Relaxed structures: Ca2N

The outermost plane of Ca on both faces of a (11-20) film of Ca2N was replaced by Mg, Sr or Ba. The film has 15 atoms in its cell. They relaxed, at the in-plane lattice that an earlier step gave it.

A (11-20) film of Ca2N, about 9 Å thick, relaxed in PBE (CP2K):
15
Lattice="6.6692 -0.0028 0 -1.9005 5.8704 0 0 0 20.1234" pbc="T T F"
Ca 0.768 1.571 6.481
Ca 4.001 4.296 6.481
N -0.95 2.935 6.697
N 0 0 8.151
Ca 4.801 1.535 8.263
Ca -0.032 4.332 8.263
Ca 0.858 1.401 10.062
N -0.95 2.935 10.062
Ca 3.911 4.466 10.062
Ca 4.801 1.535 11.861
Ca -0.032 4.332 11.861
N 0 0 11.973
N -0.95 2.935 13.426
Ca 0.768 1.571 13.642
Ca 4.001 4.296 13.642

A (11-20) film of Ca2N, about 9 Å thick, with Sr for the outermost Ca, relaxed in PBE (CP2K):
15
Lattice="6.6692 -0.0028 0 -1.9005 5.8704 0 0 0 20.0519" pbc="T T F"
Sr 0.872 1.534 6.248
Sr 3.897 4.334 6.248
N -0.95 2.935 6.621
N 0 0 8.148
Ca 4.839 1.548 8.225
Ca -0.07 4.32 8.225
Ca 0.862 1.391 10.026
N -0.95 2.935 10.026
Ca 3.907 4.477 10.026
Ca 4.839 1.548 11.827
Ca -0.07 4.32 11.827
N 0 0 11.904
N -0.95 2.935 13.431
Sr 0.872 1.534 13.804
Sr 3.897 4.334 13.804

A (11-20) film of Ca2N, about 9 Å thick, with Ba for the outermost Ca, relaxed in PBEsol (Quantum ESPRESSO):
15
Lattice="6.6692 -0.0028 0 -1.9005 5.8704 0 0 0 20.0519" pbc="T T F"
Ba 0.898 1.518 6.154
Ba 3.871 4.349 6.154
N -0.95 2.935 6.687
N 0 0 8.187
Ca 4.855 1.549 8.282
Ca -0.086 4.319 8.282
Ca 0.863 1.39 10.026
N -0.95 2.935 10.026
Ca 3.905 4.478 10.026
Ca 4.855 1.549 11.77
Ca -0.086 4.319 11.77
N 0 0 11.865
N -0.95 2.935 13.365
Ba 0.898 1.518 13.898
Ba 3.871 4.349 13.898

A (11-20) film of Ca2N, about 9 Å thick, with Ba for the outermost Ca, relaxed in PBE (CP2K):
15
Lattice="6.6692 -0.0028 0 -1.9005 5.8704 0 0 0 20.0519" pbc="T T F"
Ba 0.924 1.517 6.078
Ba 3.845 4.351 6.078
N -0.95 2.935 6.598
N 0 0 8.149
Ca 4.847 1.547 8.25
Ca -0.078 4.321 8.25
Ca 0.889 1.393 10.026
N -0.95 2.935 10.026
Ca 3.879 4.475 10.026
Ca 4.847 1.547 11.802
Ca -0.078 4.321 11.802
N 0 0 11.903
N -0.95 2.935 13.454
Ba 0.924 1.517 13.974
Ba 3.845 4.351 13.974
